MgZn2SeTeS (Cm)

MgZn2SeTeS was derived from BeZn2SeTe2 (P3m1; itself made from ZnTe by substitution) by replacing 50% of the Te by S in an ordered pattern, then replacing Be by Mg.

The geometry is from PBEsol (our DFT code, 420 eV cutoff) under symmetry constraints. Values from the hybrid HSE06 (our DFT code) and OFR2 (VASP) follow a separate relaxation.

Computing times, on virtual CPUs of a shared AMD EPYC server
Method | k-points | One run
PBEsol (our DFT code) | 7×4×7 | 3.2 min on 1 CPU
OFR2 (VASP) | 7×4×7 | not given
r2SCAN (our DFT code) | 7×4×7 | 2.7 min on 1 CPU
HSE06 (our DFT code) | 4×3×4 | 2.6 min on 2 CPUs
One run is the wall time to compute the 12-atom cell from scratch, at fixed geometry with those k-points, plus any analysis of its bands, orbitals and charges, which differs between methods. Semilocal runs correct the energies, forces and stresses of HSE06 (our DFT code) for a coarse k-mesh, and a single run's time leaves them out.

Spin-orbit coupling is left out of the properties listed below, though the crystal holds Te. The formation energy's elemental references include the S8 molecule. OFR2 is an orbital-free form of r2SCAN, made for metals, which takes the density's Laplacian in place of the kinetic energy density. OFR2 typically makes a semiconductor's gap 1.0 eV too narrow. The HSE06 k-mesh is coarse, which can put its gap about 0.05 eV off.

Property | Method and value
Band gap (eV) | PBEsol gives 1.06, HSE06 gives 2.08, OFR2 gives 1.38
Formation energy (eV/atom) | PBEsol gives −0.755, HSE06 gives −0.947
Volume per atom (Å³) | PBEsol gives 24.25, HSE06 gives 24.95, OFR2 gives 24.12
Bulk modulus (GPa) | PBEsol gives 56, HSE06 gives 55
Harmonic-mean electron mass (m_e) | PBEsol gives 0.123, HSE06 gives 0.161, OFR2 gives 0.147

In PBEsol the gap is direct; the valence edge is mainly Te p.

At 0 K, PBEsol finds no imaginary vibration at the zone centre.

data_MgZn2SeTeS
_symmetry_space_group_name_H-M 'Cm'
_symmetry_Int_Tables_number 8
_cell_length_a 21.278
_cell_length_b 4.092
_cell_length_c 7.075
_cell_angle_alpha 90
_cell_angle_beta 109.14
_cell_angle_gamma 90
loop_
_atom_site_label
_atom_site_fract_x
_atom_site_fract_y
_atom_site_fract_z
Mg1 0.9155 0 0.2212
Mg2 0.414 0 0.7789
Zn1 0.0919 0 0.7376
Zn2 0.5801 0 0.2686
Zn3 0.7413 0 0.736
Zn4 0.2557 0 0.2572
Se1 0.7877 0 0.1101
Se2 0.2859 0 0.6265
S1 0.6252 0 0.6218
Te1 0.1263 0 0.1289
S2 0.4632 0 0.139
Te2 0.9631 0 0.6242